Computed properties of Pd2Pt2SeSTe2 (P3m1)

This crystal was built from PdNiSeTe (P3m1; itself made from PdTe by substitution) by making a 1 + 1 superlattice of Se and S (0001) planes, then replacing Ni by Pt.

We optimised the atoms and lattice with plane-wave PBE in GPAW, keeping the symmetry. For comparison we relaxed it with the machine-learned potential PET-OMat-S.

Computing times, on virtual CPUs of a shared server
Method | k-points | One run
PBE (GPAW) | 10×10×3 | 1.7 min on 8 CPUs
revTPSS (VASP) | 10×10×3 | not given
PET-OMat-S | n/a | under 1 s on 1 CPU
One run is the wall time to compute the 8-atom cell from scratch, at fixed geometry with those k-points, plus any analysis of its bands, orbitals and charges, which differs between methods.

A machine-learned potential finds that this structure, once disturbed, distorts and gains at least 40 meV per atom. The density of states is a broadened average over interpolated bands, and can be 20% or more from the value at the Fermi level itself. The formation energy's elemental references include the S8 molecule.

data_Pd2Pt2SeSTe2
_symmetry_space_group_name_H-M 'P3m1'
_symmetry_Int_Tables_number 156
_cell_length_a 4.038
_cell_length_b 4.038
_cell_length_c 11.43
_cell_angle_alpha 90
_cell_angle_beta 90
_cell_angle_gamma 120
loop_
_atom_site_label
_atom_site_fract_x
_atom_site_fract_y
_atom_site_fract_z
Pt1 0 0 0.2573
Pt2 0 0 0.7523
S1 0.6667 0.3333 0.3603
Se1 0.6667 0.3333 0.8658
Pd1 0 0 0.4994
Pd2 0 0 0.0027
Te1 0.3333 0.6667 0.1349
Te2 0.3333 0.6667 0.6272

At 0 K, PET-OMat-S finds it unstable, with imaginary vibration at the zone centre (down to 32i cm⁻¹).

Formation energy (eV/atom): PBE gives −0.195, PET-OMat-S gives −0.204
Volume per atom (Å³): PBE gives 20.17, PET-OMat-S gives 20.15
Density of states at E_F (states/eV per atom): PBE gives 0.51

It has no band gap in PBE.